Computed properties of Sn3V3C4Ge2 (Pmm2)

This crystal was built from Sn3Si3C4Ge2 (Pmm2; itself made from SiC by substitution) by replacing Si by V.

Method
r2SCAN: meta-GGA DFT (VASP), gave the structure
PBEsol: plane-wave DFT (VASP), relaxed for itself
SevenNet-0: machine-learned potential, relaxed for itself
BEEF-vdW: plane-wave DFT (VASP), relaxed for itself

Computing times, on virtual CPUs of a shared AMD EPYC server
Method | k-points | One run
r2SCAN (VASP) | 9×9×2 | 4.7 min on 8 CPUs
PBEsol (VASP) | 9×9×2 | 2.7 min on 8 CPUs
BEEF-vdW (VASP) | 9×9×2 | 3.1 min on 16 CPUs
SevenNet-0 | n/a | under 1 s on 1 CPU
One run is the wall time to compute the 12-atom cell from scratch, at fixed geometry with those k-points, plus any analysis of its bands, orbitals and charges, which differs between methods.

A machine-learned potential finds that this structure, once disturbed, distorts and gains at least 54 meV per atom. The formation energy's elemental references include diamond-cubic C. BEEF-vdW is a GGA with nonlocal correlation for dispersion forces, fitted with surface chemistry in mind. The density of states is a broadened average over interpolated bands, and can be 20% or more from the value at the Fermi level itself.

Structure
The crystal is orthorhombic (Pmm2). Its primitive cell in fractional coordinates:
a, b, c = 3.363, 3.29, 18.484 Å; α, β, γ = 90°, 90°, 90°
C 0 0 0.0717
C 0.5 0.5 0.1832
C 0 0 0.332
C 0.5 0.5 0.445
V 0 0.5 0.3928
V 0.5 0 0.4989
V 0 0.5 0.1274
Ge 0 0 0.5995
Ge 0.5 0.5 0.8685
Sn 0.5 0 0.2594
Sn 0 0.5 0.727
Sn 0.5 0 0.9946

Properties
Property | r2SCAN | PBEsol | SevenNet-0 | BEEF-vdW
Formation energy (eV/atom) | 0.430 | 0.475 | 0.407 | 0.458
Volume per atom (Å³) | 17.04 | 16.70 | 16.85 | 17.68
Density of states within 0.4 eV of E_F (states/eV per atom) | 0.62 | 0.66 | n/a | 0.70

It has no band gap in r2SCAN, and the states at the Fermi level are mainly V d.

Stability
At 0 K, SevenNet-0 finds it unstable, with imaginary vibration at the zone centre (down to 45i cm⁻¹). In r2SCAN it is unstable against its elements.